Relaxed structures: IrPb

In IrPb, a fraction x of the Pb atoms was replaced by Ge. Every composition used one cell of 12 atoms with 6 of these sites, and the atoms and the lattice relaxed.

IrPb (P63/mmc), relaxed in PBEsol (our DFT code):
{"group": "P6_3/mmc", "cell": {"a": 4.134, "c": 5.6}, "sites": [["Ir", "2a", 0, 0, 0], ["Pb", "2c", "1/3", "2/3", 0.25]]}

IrPb (P63/mmc), relaxed in AM05 (VASP):
{"group": "P6_3/mmc", "cell": {"a": 4.116, "c": 5.599}, "sites": [["Ir", "2a", 0, 0, 0], ["Pb", "2c", "1/3", "2/3", 0.25]]}

IrPb (P63/mmc), relaxed in SCAN+rVV10 (VASP):
{"group": "P6_3/mmc", "cell": {"a": 4.139, "c": 5.487}, "sites": [["Ir", "2a", 0, 0, 0], ["Pb", "2c", "1/3", "2/3", 0.25]]}

IrPb (P63/mmc), relaxed in r2SCAN+SOC (our DFT code):
{"group": "P6_3/mmc", "cell": {"a": 4.173, "c": 5.58}, "sites": [["Ir", "2a", 0, 0, 0], ["Pb", "2c", "1/3", "2/3", 0.25]]}

IrPb (P63/mmc), relaxed in HISS (our DFT code):
{"group": "P6_3/mmc", "cell": {"a": 4.067, "c": 5.695}, "sites": [["Ir", "2a", 0, 0, 0], ["Pb", "2c", "1/3", "2/3", 0.25]]}

IrPb (P63/mmc), relaxed in rev-vdW-DF2 (CP2K):
{"group": "P6_3/mmc", "cell": {"a": 4.293, "c": 5.527}, "sites": [["Ir", "2a", 0, 0, 0], ["Pb", "2c", "1/3", "2/3", 0.25]]}

Ir6Pb5Ge (R32), relaxed in PBEsol (our DFT code):
{"group": "R32", "cell": {"a": 6.994, "c": 16.942}, "sites": [["Ge", "3a", 0, 0, 0], ["Ir", "18f", 0.0016, 0.3056, 0.92], ["Pb", "6c", 0, 0, 0.3329], ["Pb", "9e", 0, 0.6773, 0.5]]}

Ir2PbGe (P-6m2), relaxed in r2SCAN (our DFT code):
{"group": "P-6m2", "cell": {"a": 3.865, "c": 5.759}, "sites": [["Ge", "1b", 0, 0, 0.5], ["Ir", "2h", "1/3", "2/3", 0.275], ["Pb", "1e", "2/3", "1/3", 0]]}

Ir2PbGe (P-6m2), relaxed in PBEsol (our DFT code):
{"group": "P-6m2", "cell": {"a": 3.854, "c": 5.722}, "sites": [["Ge", "1c", "1/3", "2/3", 0], ["Ir", "2g", 0, 0, 0.2259], ["Pb", "1f", "2/3", "1/3", 0.5]]}

Ir2PbGe (P-6m2), relaxed in AM05 (VASP):
{"group": "P-6m2", "cell": {"a": 3.851, "c": 5.692}, "sites": [["Ge", "1b", 0, 0, 0.5], ["Ir", "2h", "1/3", "2/3", 0.2724], ["Pb", "1e", "2/3", "1/3", 0]]}

Ir2PbGe (P-6m2), relaxed in SCAN+rVV10 (VASP):
{"group": "P-6m2", "cell": {"a": 3.845, "c": 5.64}, "sites": [["Ge", "1b", 0, 0, 0.5], ["Ir", "2h", "1/3", "2/3", 0.2758], ["Pb", "1e", "2/3", "1/3", 0]]}

Ir2PbGe (P-6m2), relaxed in r2SCAN+SOC (our DFT code):
{"group": "P-6m2", "cell": {"a": 3.877, "c": 5.727}, "sites": [["Ge", "1e", "2/3", "1/3", 0], ["Ir", "2h", "1/3", "2/3", 0.2255], ["Pb", "1b", 0, 0, 0.5]]}

Ir2PbGe (P-6m2), relaxed in HSE06 (our DFT code):
{"group": "P-6m2", "cell": {"a": 3.842, "c": 5.749}, "sites": [["Ge", "1e", "2/3", "1/3", 0], ["Ir", "2h", "1/3", "2/3", 0.2268], ["Pb", "1b", 0, 0, 0.5]]}

Ir2PbGe (P-6m2), relaxed in HISS (our DFT code):
{"group": "P-6m2", "cell": {"a": 3.823, "c": 5.73}, "sites": [["Ge", "1e", "2/3", "1/3", 0], ["Ir", "2h", "1/3", "2/3", 0.2275], ["Pb", "1b", 0, 0, 0.5]]}

Ir2PbGe (P-6m2), relaxed in rev-vdW-DF2 (CP2K):
{"group": "P-6m2", "cell": {"a": 3.929, "c": 5.798}, "sites": [["Ge", "1e", "2/3", "1/3", 0], ["Ir", "2h", "1/3", "2/3", 0.2229], ["Pb", "1b", 0, 0, 0.5]]}

Ir6PbGe5 (R32), relaxed in PBEsol (our DFT code):
{"group": "R32", "cell": {"a": 6.336, "c": 16.731}, "sites": [["Ge", "6c", 0, 0, 0.191], ["Ge", "9d", 0, 0.3815, 0], ["Ir", "18f", 0.0112, 0.7321, 0.9187], ["Pb", "3b", 0, 0, 0.5]]}

IrGe (P63/mmc), relaxed in r2SCAN+SOC (our DFT code):
{"group": "P6_3/mmc", "cell": {"a": 3.699, "c": 5.469}, "sites": [["Ge", "2c", "1/3", "2/3", 0.25], ["Ir", "2a", 0, 0, 0]]}

IrGe (P63/mmc), relaxed in HISS (our DFT code):
{"group": "P6_3/mmc", "cell": {"a": 3.652, "c": 5.476}, "sites": [["Ge", "2c", "1/3", "2/3", 0.25], ["Ir", "2a", 0, 0, 0]]}

IrGe (P63/mmc), relaxed in rev-vdW-DF2 (CP2K):
{"group": "P6_3/mmc", "cell": {"a": 3.741, "c": 5.516}, "sites": [["Ge", "2c", "1/3", "2/3", 0.25], ["Ir", "2a", 0, 0, 0]]}
